Relaxed structures: Ag2ZnSiS4

In Ag2ZnSiS4, one S atom in 16 (site 2 of 4) was replaced by Cl, As or Se. All runs used one cell of 32 atoms, in which the atoms and the lattice relaxed.

Ag2ZnSiS4 (Pc), relaxed in r2SCAN+D3(BJ):
{"group": "Pc", "cell": {"a": 6.398, "b": 6.505, "c": 10.1, "beta": 128.82}, "sites": [["Ag", "2a", 0.0008, 0.1544, 0.001], ["Ag", "2a", 0.232, 0.3198, 0.7471], ["S", "2a", 0.1527, 0.1993, 0.4818], ["S", "2a", 0.4095, 0.3166, 0.273], ["S", "2a", 0.6128, 0.1279, 0.007], ["S", "2a", 0.8176, 0.3401, 0.7202], ["Si", "2a", 0.498, 0.1836, 0.4953], ["Zn", "2a", 0.7419, 0.3141, 0.2422]]}

Cl substituting for S (site 2 of 4) in Ag2ZnSiS4 (Pc), 1 in 16, relaxed in r2SCAN (doubtful: the result may have an error that comes from the set-up or the analysis):
32
Lattice="6.5091 6.5109 0.0893 -6.5498 6.551 0.0299 -6.4305 0.0913 7.9615" pbc="T T T"
S -1.109 5.054 0.127
Si -3.267 5.279 0.079
Si 3.328 5.402 0.081
S -3.83 7.325 0.109
Ag 0.109 7.227 0.321
S -1.08 11.961 0.332
S -4.144 4.377 1.814
S 2.463 4.509 1.834
Zn 0.114 4.424 2.023
Ag -3.145 8.694 2.118
Ag -3.14 2.005 2.184
S -0.639 8.756 2.21
Zn 0.025 11.027 2.163
S -0.629 2.189 2.293
Ag -3.159 5.618 3.781
S -0.627 5.638 3.882
S -7.119 5.653 4.037
Si -6.456 7.675 4.006
Si -0.08 7.71 3.989
Ag -3.172 12.244 4.005
S -4.481 1.358 4.246
S -4.36 7.851 4.175
Cl -7.294 8.542 5.736
S -1.064 8.563 5.665
Ag -6.206 4.227 6.142
Zn -3.36 8.686 6.092
S -3.567 4.548 6.2
Ag -6.318 11.499 6.187
S -3.868 10.966 6.302
Zn -4.355 2.336 6.371
Ag -6.336 1.419 7.858
S -3.835 7.513 8.033

Cl substituting for S (site 2 of 4) in Ag2ZnSiS4 (Pc), 1 in 16, relaxed in PBEsol (doubtful: the result may have an error that comes from the set-up or the analysis):
32
Lattice="6.4574 6.5169 0.0507 -6.4715 6.531 -0.0076 -6.3665 0.0333 7.8117" pbc="T T T"
Si -3.212 5.287 0.048
Si 3.276 5.398 0.044
S -1.042 5.09 0.051
S -3.84 7.333 0.095
S 2.574 7.432 0.06
S -1.047 11.831 0.223
Ag 0.139 7.219 0.333
S -4.07 4.341 1.784
S 2.444 4.487 1.807
Zn 0.111 4.421 1.952
Ag -3.105 8.704 2.036
Ag -3.08 2.028 2.135
S -0.649 8.739 2.14
Zn 0.067 10.983 2.077
S -0.611 2.183 2.156
Ag -3.129 5.584 3.713
S -0.646 5.61 3.808
S -7.094 5.653 3.906
Si -6.376 7.668 3.868
Si -0.048 7.674 3.9
Ag -3.143 12.188 3.874
S -4.264 7.793 4.036
S -4.386 1.3 4.136
Cl -7.191 8.548 5.601
S -0.943 8.56 5.635
Ag -6.154 4.301 5.854
Zn -3.262 8.629 5.942
S -3.606 4.49 6.014
Ag -6.182 11.434 5.975
S -3.79 10.905 6.078
Zn -4.373 2.295 6.243
Ag -6.28 1.097 7.724

Cl substituting for S (site 2 of 4) in Ag2ZnSiS4 (Pc), 1 in 16, relaxed in r2SCAN+D3(BJ) (doubtful: the result may have an error that comes from the set-up or the analysis):
32
Lattice="6.4713 6.4487 0.0994 -6.5183 6.495 0.031 -6.3905 0.1011 7.8994" pbc="T T T"
S -1.111 4.988 0.118
Si -3.258 5.233 0.076
Si 3.318 5.357 0.088
S -3.81 7.273 0.121
S 2.565 7.361 0.088
Ag 0.083 7.165 0.27
S -1.068 11.885 0.351
S -4.132 4.332 1.804
S 2.451 4.454 1.828
Zn 0.118 4.386 2.005
Ag -3.117 8.604 2.135
Ag -3.121 1.98 2.174
S -0.63 8.671 2.182
Zn 0.015 10.931 2.165
S -0.635 2.168 2.282
Ag -3.141 5.594 3.727
S -0.626 5.574 3.858
S -7.089 5.59 4.033
Si -6.44 7.609 3.996
Si -0.079 7.637 3.964
Ag -3.161 12.117 3.98
S -4.448 1.343 4.218
S -4.352 7.792 4.168
S -1.062 8.499 5.627
Cl -7.291 8.479 5.721
Ag -6.13 4.204 6.099
S -3.503 4.526 6.137
Zn -3.338 8.623 6.064
Ag -6.312 11.363 6.155
Zn -4.296 2.331 6.318
S -3.864 10.881 6.252
Ag -6.29 1.47 7.796

As substituting for S (site 2 of 4) in Ag2ZnSiS4 (Pc), 1 in 16, spin-polarized, relaxed in r2SCAN:
32
Lattice="6.4539 6.4925 -0.0055 -6.5048 6.5416 0.0408 -6.4455 0.0456 7.9844" pbc="T T T"
Si 3.18 5.314 0.034
Si -3.286 5.346 0.059
Ag 0.064 7.552 0.089
S -1.141 5.283 0.169
S -1.189 11.7 0.19
S -4.13 4.445 1.801
S 2.337 4.482 1.808
Zn -0.005 4.47 2.042
Ag -3.186 8.643 1.997
Ag -3.116 2.075 2.108
Zn -0.014 10.963 2.073
S -0.608 2.209 2.189
S -0.689 8.718 2.282
S -0.697 5.648 3.939
S -7.132 5.705 3.929
Ag -3.246 5.482 4
Si -6.459 7.747 4.019
Ag -3.212 12.128 3.974
Si -0.059 7.703 4.052
S -4.315 7.815 4.108
S -4.39 1.333 4.169
S -0.92 8.561 5.803
Zn -3.24 2.101 6.05
As -7.348 8.644 5.956
Zn -3.269 8.592 6.025
Ag -6.449 4.466 6.052
Ag -6.363 11.054 6.088
S -3.848 10.876 6.233
S -3.94 4.359 6.258
S -3.853 7.414 7.947
Ag -6.463 1 7.959
S -10.442 7.403 7.956

As substituting for S (site 2 of 4) in Ag2ZnSiS4 (Pc), 1 in 16, spin-polarized, relaxed in PBEsol:
32
Lattice="6.3906 6.4552 -0.019 -6.448 6.5108 0.0274 -6.3863 0.0327 7.8457" pbc="T T T"
Si -3.259 5.332 0.045
Si 3.136 5.291 0.018
S -1.108 5.262 0.129
Ag 0.069 7.469 0.088
S -1.168 11.635 0.15
S -4.082 4.411 1.795
S 2.32 4.432 1.798
Zn -0.011 4.417 1.992
Ag -3.157 8.624 1.955
Zn -0.015 10.898 2.031
Ag -3.081 2.101 2.071
S -0.618 2.169 2.096
S -0.703 8.668 2.192
Ag -3.218 5.469 3.927
S -0.724 5.595 3.865
S -7.105 5.663 3.877
Si -6.415 7.71 3.945
Ag -3.197 12.066 3.883
Si -0.062 7.649 3.963
S -4.26 7.747 4
S -4.321 1.301 4.073
S -0.905 8.516 5.729
Zn -3.196 2.098 5.939
Ag -6.398 4.405 5.919
Zn -3.247 8.54 5.906
As -7.258 8.635 5.887
Ag -6.301 11.019 5.949
S -3.933 4.331 6.095
S -3.836 10.813 6.063
Ag -6.387 0.921 7.802
S -10.361 7.38 7.822
S -3.841 7.381 7.824

As substituting for S (site 2 of 4) in Ag2ZnSiS4 (Pc), 1 in 16, spin-polarized, relaxed in r2SCAN+D3(BJ):
32
Lattice="6.4225 6.4367 -0.0068 -6.4808 6.4929 0.0365 -6.4163 0.0457 7.9341" pbc="T T T"
Si 3.161 5.273 0.033
Si -3.276 5.309 0.054
Ag 0.07 7.495 0.082
S -1.139 5.244 0.166
S -1.192 11.598 0.184
S -4.119 4.403 1.786
S 2.319 4.441 1.8
Zn -0.008 4.433 2.026
Ag -3.169 8.577 1.985
Ag -3.092 2.059 2.109
Zn -0.019 10.874 2.058
S -0.603 2.183 2.161
S -0.692 8.643 2.258
S -0.706 5.59 3.916
S -7.111 5.655 3.907
Ag -3.205 12.027 3.94
Ag -3.238 5.426 3.965
Si -0.065 7.636 4.025
Si -6.436 7.689 3.99
S -4.372 1.323 4.144
S -4.298 7.749 4.076
S -0.924 8.494 5.77
As -7.319 8.585 5.918
Zn -3.223 2.089 6.012
Ag -6.42 4.435 6.017
Zn -3.26 8.522 5.982
Ag -6.33 10.981 6.047
S -3.93 4.328 6.209
S -3.835 10.793 6.177
Ag -6.432 0.986 7.899
S -10.405 7.357 7.905
S -3.838 7.366 7.903

Se substituting for S (site 2 of 4) in Ag2ZnSiS4 (Pc), 1 in 16, relaxed in r2SCAN:
32
Lattice="6.4413 6.5573 -0.0184 -6.4581 6.5735 0.0087 -6.4045 0.0023 7.9603" pbc="T T T"
Si -3.245 5.355 0.043
Si 3.196 5.359 0.028
Ag 0.039 7.518 0.081
S -1.133 11.805 0.14
S -1.115 5.237 0.152
S -4.095 4.475 1.792
S 2.353 4.505 1.795
Ag -3.103 2.098 2.045
Zn 0.014 4.49 2.045
Ag -3.144 8.695 1.995
Zn 0.011 11.052 2.021
S -0.594 2.217 2.2
S -0.642 8.801 2.228
S -7.097 5.728 3.892
S -0.679 5.74 3.884
Ag -3.219 5.505 3.991
Si -6.415 7.755 3.973
Si -0.021 7.774 3.996
Ag -3.199 12.156 3.963
S -4.33 1.317 4.129
S -4.284 7.846 4.098
S -0.866 8.632 5.758
Se -7.288 8.694 5.842
Ag -6.375 4.483 5.981
Zn -3.212 8.625 6.011
Ag -6.288 11.184 5.977
Zn -3.27 2.065 6.054
S -3.87 4.338 6.227
S -3.808 10.905 6.194
Ag -6.416 0.98 7.92
S -10.334 7.386 7.923
S -3.836 7.405 7.895

Se substituting for S (site 2 of 4) in Ag2ZnSiS4 (Pc), 1 in 16, relaxed in PBEsol:
32
Lattice="6.3829 6.5234 -0.0189 -6.3991 6.5392 0.0099 -6.3475 0.0024 7.8242" pbc="T T T"
Si -3.217 5.339 0.041
Si 3.163 5.339 0.024
S -1.079 5.228 0.129
Ag 0.043 7.457 0.082
S -1.099 11.759 0.122
S -4.046 4.436 1.797
S 2.342 4.459 1.796
Ag -3.074 2.113 2.01
Zn 0.015 4.455 2.014
Ag -3.112 8.671 1.968
Zn 0.013 10.985 1.995
S -0.609 2.196 2.121
S -0.653 8.748 2.152
S -0.697 5.689 3.84
Ag -3.185 5.506 3.916
S -7.06 5.676 3.852
Si -6.365 7.706 3.904
Si -0.024 7.724 3.926
Ag -3.167 12.112 3.884
S -4.266 1.289 4.038
S -4.225 7.789 4.011
S -0.849 8.602 5.696
Se -7.214 8.67 5.777
Ag -6.313 4.428 5.879
Zn -3.184 8.591 5.914
Ag -6.222 11.11 5.876
Zn -3.244 2.065 5.953
S -3.785 10.86 6.047
S -3.85 4.326 6.076
Ag -6.352 0.951 7.783
S -10.263 7.371 7.814
S -3.827 7.387 7.786

Se substituting for S (site 2 of 4) in Ag2ZnSiS4 (Pc), 1 in 16, relaxed in r2SCAN+D3(BJ):
32
Lattice="6.4098 6.5099 -0.0179 -6.4287 6.5282 0.0032 -6.3707 0.0002 7.9051" pbc="T T T"
Si -3.231 5.318 0.04
Si 3.179 5.322 0.029
S -1.108 5.199 0.148
Ag 0.039 7.465 0.073
S -1.128 11.721 0.133
S -4.078 4.435 1.78
S 2.34 4.467 1.789
Ag -3.077 2.08 2.035
Zn 0.016 4.458 2.031
Ag -3.123 8.633 1.981
Zn 0.011 10.974 2.004
S -0.588 2.199 2.177
S -0.64 8.737 2.201
S -7.072 5.682 3.864
S -0.685 5.693 3.859
Si -6.385 7.7 3.942
Ag -3.187 12.063 3.93
Ag -3.206 5.454 3.957
Si -0.022 7.718 3.966
S -4.306 1.306 4.097
S -4.26 7.786 4.064
S -0.863 8.577 5.722
Se -7.253 8.642 5.802
Ag -6.336 4.456 5.936
Ag -6.248 11.117 5.93
Zn -3.25 2.046 6.013
Zn -3.194 8.561 5.966
S -3.788 10.826 6.139
S -3.851 4.305 6.177
S -3.82 7.358 7.844
Ag -6.384 0.976 7.86
S -10.289 7.339 7.869
